Relaxed structures: TaNiAl2

A uniaxial stress strained TaNiAl2 along [110]. Positive strain is tensile. The atoms and the rest of the lattice relaxed, so that the only stress is the imposed one.

TaNiAl2 (I-4m2), +1% uniaxial strain along [110], relaxed in LDA (Quantum ESPRESSO) (doubtful):
{"group": "F222", "cell": {"a": 5.296, "b": 5.345, "c": 7.937}, "sites": [["Al", "4b", 0, 0, 0.5], ["Al", "4c", 0.25, 0.25, 0.25], ["Ni", "4d", 0.25, 0.25, 0.75], ["Ta", "4a", 0, 0, 0]]}

TaNiAl2 (I-4m2), +2% uniaxial strain along [110], relaxed in LDA (Quantum ESPRESSO) (doubtful):
{"group": "F222", "cell": {"a": 5.3, "b": 5.398, "c": 7.885}, "sites": [["Al", "4b", 0, 0, 0.5], ["Al", "4c", 0.25, 0.25, 0.25], ["Ni", "4d", 0.25, 0.25, 0.75], ["Ta", "4a", 0, 0, 0]]}

TaNiAl2 (I-4m2), +3% uniaxial strain along [110], relaxed in LDA (Quantum ESPRESSO) (doubtful):
{"group": "F222", "cell": {"a": 5.306, "b": 5.451, "c": 7.835}, "sites": [["Al", "4b", 0, 0, 0.5], ["Al", "4c", 0.25, 0.25, 0.25], ["Ni", "4d", 0.25, 0.25, 0.75], ["Ta", "4a", 0, 0, 0]]}

TaNiAl2 (I-4m2), +3% uniaxial strain along [110], other dimensions held, relaxed in LDA (Quantum ESPRESSO) (doubtful):
{"group": "F222", "cell": {"a": 5.292, "b": 5.451, "c": 7.985}, "sites": [["Al", "4b", 0, 0, 0.5], ["Al", "4c", 0.25, 0.25, 0.25], ["Ni", "4d", 0.25, 0.25, 0.75], ["Ta", "4a", 0, 0, 0]]}
